Ba2Co4P3As (Amm2)

The starting structure is that of Ba2Fe4P3As (Amm2), with Fe replaced by Co.

Method
VASP relaxed the atoms and the lattice in PBE, with PBE PAW potentials (P, Co, As, Ba_sv_GW), a 520 eV cutoff, Gaussian smearing of 0.1 eV and 5×5×5 k-points along the computed cell's own vectors. The spins are collinear and spin–orbit coupling is left out, so no moment has an orbital part. An atom's moment is the part within a sphere round it, so the atoms' moments needn't add up to the cell's. In a test, a search of spin orders like the one below ended with antiparallel spins for three in four known antiferromagnets, and with parallel ones for seven in eight ferromagnets.

Computing times, on virtual CPUs of a shared Intel Xeon server
Method | k-points | Work | Runs | Total CPU time
PBE (VASP) | 5×5×5 | 1 cell of 10 atoms, relaxed | 7 | 2.3 h
A total includes any relaxation, mostly from another method's geometry, and further runs for band edges, spin states, other properties or references, whose cells and meshes can differ.

The PBE formation energy is against the pure elements, each relaxed by the same method, and has no fitted corrections. In a test on known compounds, such values lay typically 0.05 eV per atom from measured enthalpies, and over 0.18 in one case of ten. It doesn't show whether the crystal is stable against other compounds.

Results
Property | Method and value
Net spin moment of the 10-atom cell | PBE gives 1.53 μB
Formation energy | PBE gives −0.798 eV/atom
Volume | PBE gives 18.39 Å³ per atom

In PBE the state given has parallel spins, and no gap or one of under 0.1 eV. Its spins started with sizes of 2.5 μB on Co. The crystal was first relaxed from a start with parallel spins, and two other patterns of signs were then tried at that geometry. The first state is the one given. The nearest other had antiparallel spins that cancel, and lay within 1 meV per atom of Co of it, above or below. So small a difference leaves the true order open. The relaxation kept the symmetry of the atoms and their starting spins. Any distortions of under 0.02 Å were then averaged out.

Structure
The crystal is orthorhombic (Amm2). Its 10-atom cell in JSON:
{"lattice_angstrom": [[5.4175, 0.0, 0.0], [0.0, 2.7046, 6.2749], [0.0, -2.7046, 6.2749]], "species": ["P", "P", "P", "Co", "Co", "Co", "Co", "As", "Ba", "Ba"], "fractional": [[0.0, 0.3399, 0.3399], [0.0, 0.6592, 0.6592], [0.5, 0.1603, 0.1603], [0.2466, 0.0014, 0.4953], [0.7534, 0.4953, 0.0014], [0.2466, 0.4953, 0.0014], [0.7534, 0.0014, 0.4953], [0.5, 0.8521, 0.8521], [0.5, 0.5043, 0.5043], [0.0, 0.0051, 0.0051]]}

Spin moments in μB, in the same order of atoms:
PBE: 0.00 0.00 0.00 0.36 0.36 0.36 0.36 0.01 0.01 0.01